Relaxed structures: NiOF3

A uniaxial stress strained NiOF3 along [010]. Positive strain is tensile. Indices refer to the conventional cell of the ordered crystal (C2/m). The atoms and the rest of the lattice relaxed, so that the only stress is the imposed one.

NiOF3 (C2/m), -0.8% uniaxial strain along [010], spin-polarized, relaxed in r2SCAN+rVV10:
{"group": "C2/m", "cell": {"a": 11.821, "b": 2.976, "c": 7.11, "beta": 104.97}, "sites": [["F", "4i", 0.0605, 0, 0.1934], ["F", "4i", 0.1625, 0.5, 0.9613], ["F", "4i", 0.2339, 0, 0.6756], ["Ni", "4i", 0.2035, 0, 0.1609], ["O", "4i", 0.0189, 0.5, 0.585]]}

NiOF3 (C2/m), -0.8% uniaxial strain along [010], spin-polarized, relaxed in rVV10:
{"group": "C2/m", "cell": {"a": 11.635, "b": 3.038, "c": 7.076, "beta": 103.59}, "sites": [["F", "4i", 0.0597, 0, 0.2237], ["F", "4i", 0.1585, 0.5, 0.9668], ["F", "4i", 0.2285, 0, 0.6691], ["Ni", "4i", 0.2042, 0, 0.1675], ["O", "4i", 0.0197, 0.5, 0.585]]}

NiOF3 (C2/m), -1.6% uniaxial strain along [010], spin-polarized, relaxed in r2SCAN+rVV10:
{"group": "C2/m", "cell": {"a": 11.871, "b": 2.952, "c": 7.122, "beta": 105.13}, "sites": [["F", "4i", 0.0609, 0, 0.1929], ["F", "4i", 0.1625, 0.5, 0.9603], ["F", "4i", 0.2336, 0, 0.6751], ["Ni", "4i", 0.2033, 0, 0.1604], ["O", "4i", 0.0188, 0.5, 0.585]]}

NiOF3 (C2/m), -1.6% uniaxial strain along [010], spin-polarized, relaxed in rVV10:
{"group": "C2/m", "cell": {"a": 11.692, "b": 3.013, "c": 7.088, "beta": 103.7}, "sites": [["F", "4i", 0.0605, 0, 0.2239], ["F", "4i", 0.1585, 0.5, 0.9661], ["F", "4i", 0.228, 0, 0.6685], ["Ni", "4i", 0.2041, 0, 0.1674], ["O", "4i", 0.0198, 0.5, 0.5849]]}

NiOF3 (C2/m), -2.4% uniaxial strain along [010], spin-polarized, relaxed in r2SCAN+rVV10:
{"group": "C2/m", "cell": {"a": 11.917, "b": 2.928, "c": 7.138, "beta": 105.23}, "sites": [["F", "4i", 0.0612, 0, 0.1924], ["F", "4i", 0.1624, 0.5, 0.9594], ["F", "4i", 0.2334, 0, 0.6747], ["Ni", "4i", 0.203, 0, 0.16], ["O", "4i", 0.0188, 0.5, 0.5848]]}

NiOF3 (C2/m), -2.4% uniaxial strain along [010], spin-polarized, relaxed in rVV10:
{"group": "C2/m", "cell": {"a": 11.749, "b": 2.989, "c": 7.098, "beta": 103.83}, "sites": [["F", "4i", 0.0615, 0, 0.2242], ["F", "4i", 0.1586, 0.5, 0.9654], ["F", "4i", 0.2275, 0, 0.6678], ["Ni", "4i", 0.2041, 0, 0.1673], ["O", "4i", 0.0199, 0.5, 0.5848]]}

NiOF3 (C2/m), -2.4% uniaxial strain along [010], other dimensions held, spin-polarized, relaxed in r2SCAN+rVV10:
{"group": "C2/m", "cell": {"a": 11.769, "b": 2.928, "c": 7.096, "beta": 105.05}, "sites": [["F", "4i", 0.059, 0, 0.1934], ["F", "4i", 0.1615, 0.5, 0.9596], ["F", "4i", 0.2335, 0, 0.6728], ["Ni", "4i", 0.2027, 0, 0.1611], ["O", "4i", 0.0196, 0.5, 0.585]]}
